Crystal record: Cu4TiTe4 (I-42m)

This crystal was derived from Cu4TiS4 (I-42m) by replacing S by Te.

Method
r2SCAN: meta-GGA DFT (our DFT code), gave the structure
HSE06: hybrid DFT (our DFT code), at the r2SCAN geometry
PBEsol: plane-wave DFT (our DFT code), relaxed for itself

Computing times, on virtual CPUs of a shared AMD EPYC server
Method | k-points | One run
r2SCAN (our DFT code) | 6×6×6 | 76 s on 1 CPU
PBEsol (our DFT code) | 6×6×6 | 53 s on 1 CPU
SCAN (GPAW) | 6×6×6 | not given
HLE17 (VASP) | 6×6×6 | not given
HSE06 (our DFT code) | 4×4×4 | 1.7 min on 2 CPUs
HISS+SOC (our DFT code) | 4×4×4 | 5.4 min on 8 CPUs
One run is the wall time to compute the 9-atom cell from scratch, at fixed geometry with those k-points, plus any analysis of its bands, orbitals and charges, which differs between methods.

Spin-orbit coupling is left out of the properties listed below, though the crystal holds Te. For the thermal conductivity, force constants were fitted to randomly displaced supercells, with k-meshes of their own, for the phonons' Boltzmann equation with three-phonon, four-phonon and isotope scattering. The crystal is perfect, ordered and at its 0 K volume, and conduction and scattering by electrons are left out. With r2SCAN or PBEsol, half of about 90 measured crystals came within a fifth and nine in ten within a factor of 2, not counting the softest and most anharmonic, for which no value is given. A learned potential lacks long-range dipole forces, and is typically 10 to 25% from DFT.

Properties
Property | r2SCAN | HSE06 | PBEsol
Band gap (eV) | 1.07 | 1.57 | 0.89
Formation energy (eV/atom) | −0.354 | n/a | −0.258
Volume per atom (Å³) | 23.76 | n/a | 22.92
Mean lattice thermal conductivity at 300 K (W/(m K)) | 3.76 | n/a | n/a
Bulk modulus (GPa) | n/a | n/a | 64

In r2SCAN the gap is indirect; the valence edge is mainly Ti d and Cu d; the conduction edge is mainly Ti d.

Stability
At 0 K, r2SCAN finds no imaginary vibration at the zone centre.

Structure
{"space_group": "I-42m (No. 121)", "abc_angstrom": [5.955, 5.955, 12.059], "angles": [90, 90, 90], "sites": [["Te", "8i", 0.2424, 0.2424, 0.3745], ["Ti", "2a", 0, 0, 0], ["Cu", "4c", 0, 0.5, 0], ["Cu", "4e", 0, 0, 0.2364]]}